Relaxed structures: Be5Hf

Shear strain was applied to Be5Hf between [1-100] and [0001]. The strain is the decrease of the right angle between them, in hundredths of a radian. Only the atoms relaxed in the strained cells.

Be5Hf (P6/mmm), +1.5% shear strain between [1-100] and [0001], relaxed in PBE (Quantum ESPRESSO):
{"group": "C2/m", "cell": {"a": 7.847, "b": 4.53, "c": 3.441, "beta": 90.86}, "sites": [["Be", "2d", 0, 0.5, 0.5], ["Be", "4f", 0.25, 0.25, 0.5], ["Be", "4i", 0.1667, 0.5, 0], ["Hf", "2a", 0, 0, 0]]}

Be5Hf (P6/mmm), +3% shear strain between [1-100] and [0001], relaxed in PBE (Quantum ESPRESSO):
{"group": "C2/m", "cell": {"a": 7.848, "b": 4.53, "c": 3.441, "beta": 91.72}, "sites": [["Be", "2d", 0, 0.5, 0.5], ["Be", "4f", 0.25, 0.25, 0.5], ["Be", "4i", 0.1667, 0.5, 0], ["Hf", "2a", 0, 0, 0]]}

Be5Hf (P6/mmm), +4.5% shear strain between [1-100] and [0001], relaxed in PBE (Quantum ESPRESSO):
{"group": "C2/m", "cell": {"a": 7.849, "b": 4.53, "c": 3.442, "beta": 92.58}, "sites": [["Be", "2d", 0, 0.5, 0.5], ["Be", "4f", 0.25, 0.25, 0.5], ["Be", "4i", 0.1668, 0.5, 0], ["Hf", "2a", 0, 0, 0]]}
